Computed properties of CdCoNiIn (F-43m)

This crystal was modelled from MgCoNiIn (F-43m) by replacing Mg by Cd.

PBEsol: plane-wave DFT (VASP), gave the structure
HSE06: hybrid DFT (our DFT code), at the PBEsol geometry
PET-OMat-S: machine-learned potential, relaxed for itself
OFR2: meta-GGA DFT (VASP), relaxed for itself

Computing times, on virtual CPUs of a shared AMD EPYC server
Method | k-points | One run
PBEsol (VASP) | 12×12×12 | not given
OFR2 (VASP) | 12×12×12 | not given
r2SCAN (VASP) | 12×12×12 | not given
HISS (our DFT code) | 10×10×10 | 44 s on 12 CPUs
HSE06 (our DFT code) | 10×10×10 | 45 s on 12 CPUs
PET-OMat-S | n/a | under 1 s on 1 CPU
PBEsol+DMFT (w2dynamics) | 10×10×10 | not given
One run is the wall time to compute the 4-atom cell from scratch, at fixed geometry with those k-points, plus any analysis of its bands, orbitals and charges, which differs between methods. DMFT's k-points and times are for primitive cells, which can have fewer atoms, and one run covers its bands and all the iterations of its loop.

HSE06 tends to make a metal's bands too wide and its moments too large, so a GGA is often nearer to measurement. OFR2 is an orbital-free form of r2SCAN, made for metals, which takes the density's Laplacian in place of the kinetic energy density. The density of states is a broadened average over interpolated bands, and can be 20% or more from the value at the Fermi level itself. Bulk CdCoNiIn (CdCoNiIn) was computed with parallel spins. At its relaxed geometry under PBEsol, one antiparallel start ends about 35 meV per magnetic atom lower, so the moment, gap and stability given are not the ground state's.

Property | PBEsol | HSE06 | PET-OMat-S | OFR2
Formation energy (eV/atom) | 0.077 | n/a | 0.110 | 0.087
Spin moment per atom (μB) | 0.17 | 0.44 | n/a | 0.28
Volume per atom (Å³) | 14.56 | n/a | 15.28 | 14.71
Bulk modulus (GPa) | n/a | n/a | 113 | n/a
Density of states within 0.4 eV of E_F (states/eV per atom) | 0.80 | 0.29 | n/a | 0.61

It has no band gap in PBEsol, and the states at the Fermi level are mainly Co d and Ni d. It has none in HISS or HSE06 either. Dynamical mean-field theory (PBEsol+DMFT in w2dynamics; U = 7.3 eV and J = 0.88 eV on Co d; U = 8.5 eV and J = 0.93 eV on Ni d) describes the paramagnet at 600 K. Such results depend on U and J. The paramagnet is a Fermi liquid. It has a mass enhancement of 1.9 and no large unscreened d moment.

At 0 K, PET-OMat-S finds no imaginary vibration in a supercell of 32 atoms. In PBEsol it is unstable against its elements.

The crystal is cubic (F-43m). Its primitive cell in extended XYZ format, in Å:
4
Lattice="0 3.0766 3.0766 3.0766 0 3.0766 3.0766 3.0766 0" pbc="T T T"
Cd 0 0 0
Co 4.615 4.615 4.615
Ni 1.538 1.538 1.538
In 3.077 3.077 3.077